Computed properties of IrRuO3 (Pm-3m)

IrRuO3 was modelled from BiRuO3 (R-3m; itself made from BiFeO3 by substitution) by replacing Bi by Ir.

VASP relaxed the cell in r2SCAN, with PBE PAW potentials (O, Ru_pv, Ir), a 520 eV cutoff, Gaussian smearing of 0.1 eV. A copy was also relaxed with PBEsol (GPAW).

Computing times, on virtual CPUs of a shared Intel Xeon server
Method | k-points | One run
r2SCAN (VASP) | 9×9×9 | not given
PBEsol (GPAW) | 9×9×9 | 1.7 min on 2 CPUs
r2SCAN+SOC (VASP) | 9×9×9 | not given
revTPSS (VASP) | 9×9×9 | not given
One run is the wall time to compute the 5-atom cell from scratch, at fixed geometry with those k-points, plus any analysis of its bands, orbitals and charges, which differs between methods.

A machine-learned potential finds that this structure, once disturbed, distorts and gains at least 738 meV per atom. r2SCAN tends to overstate a metal's moments. r2SCAN often misses the gap of magnetic compounds like this one. Optical values are for the mean permittivity over polarisations, from direct transitions, broadened by 0.1 eV or more, and lack excitons, local fields and phonons. They have a k-mesh of their own (24×24×24), which can leave them a few per cent off. Free electrons have Gaussian fillings of 0.2 eV here, and an assumed damping of 0.1 eV. In tests on known metals, the reflectance of orange or red light was typically 5 points off, but up to 30 in coloured ones such as copper and gold. Where d or f shells are partly filled, semilocal DFT can put their empty levels several eV too low, or make an insulator a metal, and the spectrum is then far off. Bulk IrRuO3 was computed with parallel spins. At its relaxed geometry under PBEsol, the lower of two antiparallel starts ends within 15 meV per magnetic atom, so the true order is left open. That test may not hold for r2SCAN, which finds much larger moments.

Property | r2SCAN | PBEsol
Formation energy (eV/atom) | 0.183 | n/a
Spin moment per atom (μB) | 1.02 | 0.33
Volume per atom (Å³) | 11.70 | n/a
Reflectance at 589 nm (%) | 34.7 | n/a

It has no band gap in r2SCAN. With 12×12×12 k-points in place of 9×9×9, r2SCAN converged to another spin state. In VASP, PBEsol converged to another spin state. The machine-learned potential MACE-MPA-0 disagrees on the formation energy, giving 0.377 eV/atom. Local-orbital WC in the program PySCF disagrees on the spin moment per atom, giving 0.00 μB. All-electron PBEsol in the program Elk has no result, as it failed a test of convergence. The hybrid HSE06 in the program VASP has no result, as it failed a test of convergence.

At 0 K, BEEF-vdW in the program VASP finds it unstable, with imaginary vibration at the zone centre (down to 195i cm⁻¹). In r2SCAN it is unstable against its elements.

The crystal is cubic, Pm-3m (No. 221), with a = 3.882 Å. Its sites are O 3c (0, 1/2, 1/2); Ru 1b (1/2, 1/2, 1/2); Ir 1a (0, 0, 0).